Crystal record: SrYO2I (I4mm)

This crystal was built from SrAcO2I (I4mm) by replacing Ac by Y.

Method
VASP relaxed the cell in HSE06, with PBE PAW potentials (O, Sr_sv, Y_sv, I_GW), a 520 eV cutoff, Gaussian smearing of 0.02 eV, 25% exact exchange screened at 0.2 1/Å, and energies, forces and stresses corrected to twice the k-points along each axis by r2SCAN's change. That geometry also served for LAK (VASP). A copy was also relaxed with r2SCAN (VASP) and the machine-learned potential MACE-MPA-0.

Computing times, on virtual CPUs of a shared AMD EPYC server
Method | k-points | One run
HSE06 (VASP) | 4×4×4 | not given
r2SCAN (VASP) | 6×6×6 | not given
LAK (VASP) | 6×6×6 | not given
TASK (GPAW) | 6×6×6 | 8.7 min on 2 CPUs
DD-r2SCANH (VASP) | 4×4×4 | not given
MACE-MPA-0 | n/a | under 1 s on 1 CPU
One run is the wall time to compute the 5-atom cell from scratch, at fixed geometry with those k-points, plus any analysis of its bands, orbitals and charges, which differs between methods. One run of DD-r2SCANH (VASP) leaves out the run for its permittivity. Semilocal runs correct the energies, forces and stresses of HSE06 (VASP) for a coarse k-mesh, and a single run's time leaves them out.

Spin-orbit coupling is left out of the properties listed below, though the crystal holds I. The formation energy's elemental references include the I2 molecule. The HSE06 k-mesh is coarse, which can put its gap about 0.05 eV off.

Structure
{"space_group": "I4mm (No. 107)", "abc_angstrom": [4.1, 4.1, 13.589], "angles": [90, 90, 90], "sites": [["O", "4b", 0, 0.5, 0.0902], ["Sr", "2a", 0, 0, 0.9974], ["I", "2a", 0, 0, 0.3278], ["Y", "2a", 0, 0, 0.6479]]}

Y has 4 I at 3.79 and 4 O at 2.19 Å.

Properties
Property | Method and value
Band gap (eV) | HSE06 gives 4.22, r2SCAN gives 3.23, LAK gives 3.33
Formation energy (eV/atom) | HSE06 gives −2.936, r2SCAN gives −3.100, MACE-MPA-0 gives −2.886
Volume per atom (Å³) | HSE06 gives 22.85, r2SCAN gives 22.74, MACE-MPA-0 gives 23.35
Harmonic-mean electron mass (m_e) | r2SCAN gives 0.879
Harmonic-mean hole mass (m_e) | r2SCAN gives 2.89

In HSE06 the gap is direct; the valence edge is mainly O p.

Stability
At 0 K, MACE-MPA-0 finds it unstable, with imaginary vibration in a supercell of 20 atoms (down to 36i cm⁻¹).